Relaxed structures: SrCaSTe

Films of SrCaSTe with (11-20) faces were cut to different thicknesses. Each has the bulk's composition, and bare surfaces. The in-plane lattice was held at the bulk's, and all atoms relaxed.

The (11-20) surface of SrCaSTe (R3m), 4.4 Å film, relaxed in PBE (Quantum ESPRESSO):
8
Lattice="7.6614 -0.0008 0 -2.505 7.1637 0 0 0 15.1922" pbc="T T F"
Te 3.947 5.245 6.134
Sr 3.693 0.157 6.687
S 1.215 1.873 6.801
Ca -1.12 3.469 7.014
Ca -2.373 7.051 8.178
S -0.037 5.455 8.391
Sr 2.44 3.739 8.505
Te 5.199 1.663 9.058

The (11-20) surface of SrCaSTe (R3m), 6.6 Å film, relaxed in PBE (Quantum ESPRESSO):
12
Lattice="7.6614 -0.0008 0 -2.505 7.1637 0 0 0 17.3844" pbc="T T F"
Te 4.147 5.344 6.227
Sr 3.403 0.064 6.51
S 1.174 1.857 6.749
Ca -1.026 3.506 6.805
Te 5.118 1.63 8.692
Sr 2.55 3.682 8.692
S 0.018 5.392 8.692
Ca -2.383 7.153 8.692
S 1.174 1.857 10.636
Ca -1.026 3.506 10.579
Sr 3.403 0.064 10.874
Te 4.147 5.344 11.157

The (11-20) surface of SrCaSTe (R3m), 8.8 Å film, relaxed in PBE (Quantum ESPRESSO):
16
Lattice="7.6614 -0.0008 0 -2.505 7.1637 0 0 0 19.5766" pbc="T T F"
Te 3.988 5.311 6.164
Sr 3.609 0.072 6.571
S 1.166 1.796 6.71
Ca -1.043 3.574 6.827
Ca -2.388 7.095 8.417
Sr 2.43 3.602 8.539
S 0.001 5.433 8.563
Te 5.201 1.769 8.74
Te 3.949 5.35 10.837
Sr 3.682 0.02 11.037
S 1.254 1.851 11.014
Ca -1.136 3.513 11.16
Ca -2.296 7.155 12.749
S -0.087 5.378 12.866
Sr 2.357 3.654 13.006
Te 5.241 1.729 13.413
